Relaxed structures: Zr2Ni12Si7

Biaxial strain was applied to Zr2Ni12Si7 in the (11-20) plane. Positive strain is tensile. Indices refer to the conventional cell of the ordered crystal (P-3). The atoms and the rest of the lattice relaxed, so that the only stress is the imposed one.

Zr2Ni12Si7 (P-3), relaxed in r2SCAN+rVV10:
{"group": "P-3", "cell": {"a": 9.123, "c": 3.534}, "sites": [["Ni", "6g", 0.0553, 0.4374, 0.7484], ["Ni", "6g", 0.114, 0.2618, 0.2495], ["Si", "1a", 0, 0, 0], ["Si", "6g", 0.1192, 0.7107, 0.7509], ["Zr", "2d", "1/3", "2/3", 0.2532]]}

Zr2Ni12Si7 (P-3), relaxed in HSE06:
{"group": "P-3", "cell": {"a": 9.201, "c": 3.471}, "sites": [["Ni", "6g", 0.0571, 0.4393, 0.7487], ["Ni", "6g", 0.1118, 0.2603, 0.2496], ["Si", "1a", 0, 0, 0], ["Si", "6g", 0.119, 0.7114, 0.7511], ["Zr", "2d", "1/3", "2/3", 0.2551]]}

Zr2Ni12Si7 (P-3), -1.2% biaxial strain in the (11-20) plane, relaxed in r2SCAN:
{"group": "P-1", "cell": {"a": 3.502, "b": 9.088, "c": 9.089, "alpha": 118.81, "beta": 90.0, "gamma": 90.0}, "sites": [["Ni", "2i", 0.2478, 0.262, 0.1153], ["Ni", "2i", 0.2486, 0.852, 0.7398], ["Ni", "2i", 0.251, 0.0569, 0.6191], ["Ni", "2i", 0.2515, 0.3828, 0.4385], ["Ni", "2i", 0.2516, 0.8865, 0.1487], ["Ni", "2i", 0.2522, 0.5629, 0.945], ["Si", "1a", 0, 0, 0], ["Si", "2i", 0.2481, 0.2893, 0.8807], ["Si", "2i", 0.2496, 0.5903, 0.7098], ["Si", "2i", 0.2497, 0.1188, 0.4073], ["Zr", "2i", 0.2534, 0.6677, 0.3348]]}

Zr2Ni12Si7 (P-3), -1.2% biaxial strain in the (11-20) plane, relaxed in PBEsol:
{"group": "P-1", "cell": {"a": 3.484, "b": 9.07, "c": 9.072, "alpha": 118.78, "beta": 90.0, "gamma": 90.0}, "sites": [["Ni", "2i", 0.25, 0.2617, 0.115], ["Ni", "2i", 0.2506, 0.0568, 0.619], ["Ni", "2i", 0.2508, 0.852, 0.7402], ["Ni", "2i", 0.2513, 0.383, 0.4386], ["Ni", "2i", 0.252, 0.5629, 0.9453], ["Ni", "2i", 0.2544, 0.8867, 0.1487], ["Si", "1a", 0, 0, 0], ["Si", "2i", 0.2469, 0.2891, 0.8799], ["Si", "2i", 0.2487, 0.5896, 0.71], ["Si", "2i", 0.2489, 0.1196, 0.4079], ["Zr", "2i", 0.2537, 0.6678, 0.3349]]}

Zr2Ni12Si7 (P-3), -1.2% biaxial strain in the (11-20) plane, relaxed in HSE06:
{"group": "P-1", "cell": {"a": 3.429, "b": 9.146, "c": 9.147, "alpha": 118.79, "beta": 90.01, "gamma": 90.01}, "sites": [["Ni", "2i", 0.2492, 0.7399, 0.8877], ["Ni", "2i", 0.2494, 0.149, 0.2589], ["Ni", "2i", 0.2506, 0.9416, 0.3813], ["Ni", "2i", 0.2512, 0.617, 0.5597], ["Ni", "2i", 0.2517, 0.4388, 0.0565], ["Ni", "2i", 0.2523, 0.1108, 0.8504], ["Si", "1a", 0, 0, 0], ["Si", "2i", 0.2477, 0.7116, 0.1194], ["Si", "2i", 0.249, 0.4086, 0.289], ["Si", "2i", 0.2492, 0.8808, 0.593], ["Zr", "2i", 0.2551, 0.333, 0.6658]]}

Zr2Ni12Si7 (P-3), -2.4% biaxial strain in the (11-20) plane, relaxed in r2SCAN:
{"group": "P-1", "cell": {"a": 3.46, "b": 9.033, "c": 9.04, "alpha": 117.57, "beta": 90.0, "gamma": 90.0}, "sites": [["Ni", "2i", 0.2475, 0.7381, 0.8839], ["Ni", "2i", 0.2485, 0.1481, 0.2585], ["Ni", "2i", 0.25, 0.9415, 0.3798], ["Ni", "2i", 0.2514, 0.6164, 0.5605], ["Ni", "2i", 0.2525, 0.4368, 0.0546], ["Ni", "2i", 0.2549, 0.1127, 0.8502], ["Si", "1a", 0, 0, 0], ["Si", "2i", 0.2466, 0.7108, 0.1194], ["Si", "2i", 0.2495, 0.4107, 0.2908], ["Si", "2i", 0.25, 0.8813, 0.5936], ["Zr", "2i", 0.2537, 0.3315, 0.6639]]}

Zr2Ni12Si7 (P-3), -2.4% biaxial strain in the (11-20) plane, relaxed in PBEsol:
{"group": "P-1", "cell": {"a": 3.441, "b": 9.017, "c": 9.024, "alpha": 117.52, "beta": 90.01, "gamma": 90.01}, "sites": [["Ni", "2i", 0.2494, 0.7385, 0.8842], ["Ni", "2i", 0.2495, 0.9415, 0.3798], ["Ni", "2i", 0.2502, 0.148, 0.2581], ["Ni", "2i", 0.2513, 0.6162, 0.5603], ["Ni", "2i", 0.2524, 0.4368, 0.0544], ["Ni", "2i", 0.2577, 0.1123, 0.8501], ["Si", "1a", 0, 0, 0], ["Si", "2i", 0.2454, 0.711, 0.1203], ["Si", "2i", 0.2487, 0.4113, 0.2905], ["Si", "2i", 0.2494, 0.8804, 0.5929], ["Zr", "2i", 0.254, 0.3314, 0.6639]]}

Zr2Ni12Si7 (P-3), -2.4% biaxial strain in the (11-20) plane, relaxed in HSE06:
{"group": "P-1", "cell": {"a": 3.388, "b": 9.092, "c": 9.095, "alpha": 117.56, "beta": 90.04, "gamma": 90.04}, "sites": [["Ni", "2i", 0.2492, 0.149, 0.2574], ["Ni", "2i", 0.2493, 0.7404, 0.8874], ["Ni", "2i", 0.2497, 0.9404, 0.3805], ["Ni", "2i", 0.2511, 0.6163, 0.5588], ["Ni", "2i", 0.2521, 0.4385, 0.0561], ["Ni", "2i", 0.2551, 0.1098, 0.8493], ["Si", "1a", 0, 0, 0], ["Si", "2i", 0.2464, 0.7117, 0.1195], ["Si", "2i", 0.2488, 0.4092, 0.2893], ["Si", "2i", 0.2495, 0.8806, 0.5934], ["Zr", "2i", 0.2552, 0.3328, 0.6652]]}

Zr2Ni12Si7 (P-3), -3.6% biaxial strain in the (11-20) plane, relaxed in r2SCAN:
{"group": "P-1", "cell": {"a": 3.417, "b": 8.979, "c": 8.995, "alpha": 116.29, "beta": 90.02, "gamma": 90.02}, "sites": [["Ni", "2i", 0.2477, 0.7384, 0.8833], ["Ni", "2i", 0.2481, 0.148, 0.2568], ["Ni", "2i", 0.2488, 0.9401, 0.3787], ["Ni", "2i", 0.2513, 0.6156, 0.5595], ["Ni", "2i", 0.2529, 0.4365, 0.0541], ["Ni", "2i", 0.2583, 0.1114, 0.8488], ["Si", "1a", 0, 0, 0], ["Si", "2i", 0.245, 0.711, 0.1194], ["Si", "2i", 0.2492, 0.4114, 0.291], ["Si", "2i", 0.2505, 0.8811, 0.594], ["Zr", "2i", 0.254, 0.3309, 0.6631]]}

Zr2Ni12Si7 (P-3), -3.6% biaxial strain in the (11-20) plane, relaxed in PBEsol:
{"group": "P-1", "cell": {"a": 3.399, "b": 8.963, "c": 8.981, "alpha": 116.22, "beta": 90.03, "gamma": 90.03}, "sites": [["Ni", "2i", 0.2482, 0.9401, 0.3786], ["Ni", "2i", 0.2494, 0.1479, 0.2563], ["Ni", "2i", 0.2495, 0.7388, 0.8837], ["Ni", "2i", 0.2513, 0.6154, 0.5592], ["Ni", "2i", 0.2528, 0.4365, 0.054], ["Ni", "2i", 0.2611, 0.1111, 0.8486], ["Si", "1a", 0, 0, 0], ["Si", "2i", 0.2437, 0.711, 0.1204], ["Si", "2i", 0.2485, 0.4121, 0.2908], ["Si", "2i", 0.2501, 0.8803, 0.5935], ["Zr", "2i", 0.2543, 0.3307, 0.6629]]}

Zr2Ni12Si7 (P-3), -3.6% biaxial strain in the (11-20) plane, relaxed in r2SCAN+rVV10:
{"group": "P-1", "cell": {"a": 3.407, "b": 8.96, "c": 8.975, "alpha": 116.28, "beta": 90.03, "gamma": 90.03}, "sites": [["Ni", "2i", 0.2484, 0.7386, 0.8834], ["Ni", "2i", 0.2486, 0.9402, 0.3788], ["Ni", "2i", 0.2486, 0.1479, 0.2566], ["Ni", "2i", 0.2513, 0.6155, 0.5594], ["Ni", "2i", 0.2528, 0.4365, 0.0541], ["Ni", "2i", 0.2593, 0.1112, 0.8488], ["Si", "1a", 0, 0, 0], ["Si", "2i", 0.2445, 0.7111, 0.1196], ["Si", "2i", 0.2489, 0.4115, 0.2909], ["Si", "2i", 0.2503, 0.8809, 0.594], ["Zr", "2i", 0.2541, 0.3309, 0.6631]]}

Zr2Ni12Si7 (P-3), -3.6% biaxial strain in the (11-20) plane, relaxed in HSE06:
{"group": "P-1", "cell": {"a": 3.346, "b": 9.038, "c": 9.048, "alpha": 116.28, "beta": 90.07, "gamma": 90.07}, "sites": [["Ni", "2i", 0.2487, 0.9391, 0.3795], ["Ni", "2i", 0.2487, 0.1489, 0.2561], ["Ni", "2i", 0.25, 0.7411, 0.8872], ["Ni", "2i", 0.2512, 0.6157, 0.5579], ["Ni", "2i", 0.2524, 0.4381, 0.0558], ["Ni", "2i", 0.2582, 0.1087, 0.8481], ["Si", "1a", 0, 0, 0], ["Si", "2i", 0.2449, 0.7116, 0.1194], ["Si", "2i", 0.2482, 0.4095, 0.2893], ["Si", "2i", 0.2499, 0.8803, 0.5936], ["Zr", "2i", 0.2554, 0.3329, 0.6649]]}

Zr2Ni12Si7 (P-3), -3.6% biaxial strain in the (11-20) plane, other dimensions held, relaxed in r2SCAN:
{"group": "P-1", "cell": {"a": 3.417, "b": 8.898, "c": 8.898, "alpha": 118.16, "beta": 90.0, "gamma": 90.0}, "sites": [["Ni", "2i", 0.2498, 0.6193, 0.0571], ["Ni", "2i", 0.2509, 0.115, 0.2609], ["Ni", "2i", 0.251, 0.4389, 0.3836], ["Ni", "2i", 0.2521, 0.9459, 0.5633], ["Ni", "2i", 0.2522, 0.7419, 0.8523], ["Ni", "2i", 0.2578, 0.1486, 0.8876], ["Si", "1a", 0, 0, 0], ["Si", "2i", 0.2453, 0.8795, 0.2887], ["Si", "2i", 0.2483, 0.71, 0.5891], ["Si", "2i", 0.2484, 0.4071, 0.1197], ["Zr", "2i", 0.2542, 0.3356, 0.6683]]}

Zr2Ni12Si7 (P-3), -3.6% biaxial strain in the (11-20) plane, other dimensions held, relaxed in PBEsol:
{"group": "P-1", "cell": {"a": 3.399, "b": 8.879, "c": 8.879, "alpha": 118.16, "beta": 90.0, "gamma": 90.0}, "sites": [["Ni", "2i", 0.2496, 0.6191, 0.057], ["Ni", "2i", 0.2509, 0.439, 0.3838], ["Ni", "2i", 0.252, 0.9462, 0.5633], ["Ni", "2i", 0.2526, 0.1146, 0.2606], ["Ni", "2i", 0.2538, 0.7422, 0.8522], ["Ni", "2i", 0.26, 0.1488, 0.8879], ["Si", "1a", 0, 0, 0], ["Si", "2i", 0.2443, 0.8785, 0.2885], ["Si", "2i", 0.2476, 0.7103, 0.5885], ["Si", "2i", 0.2477, 0.4078, 0.1206], ["Zr", "2i", 0.2545, 0.3356, 0.6683]]}

Zr2Ni12Si7 (P-3), -3.6% biaxial strain in the (11-20) plane, other dimensions held, relaxed in HSE06:
{"group": "P-1", "cell": {"a": 3.346, "b": 8.953, "c": 8.953, "alpha": 118.16, "beta": 90.0, "gamma": 90.0}, "sites": [["Ni", "2i", 0.2495, 0.6189, 0.0585], ["Ni", "2i", 0.2506, 0.4406, 0.3836], ["Ni", "2i", 0.2515, 0.9443, 0.5616], ["Ni", "2i", 0.2519, 0.112, 0.2591], ["Ni", "2i", 0.2526, 0.7429, 0.8513], ["Ni", "2i", 0.2577, 0.1498, 0.8902], ["Si", "1a", 0, 0, 0], ["Si", "2i", 0.2453, 0.8794, 0.2879], ["Si", "2i", 0.2479, 0.7112, 0.5905], ["Si", "2i", 0.2481, 0.4071, 0.1202], ["Zr", "2i", 0.2554, 0.3346, 0.6673]]}
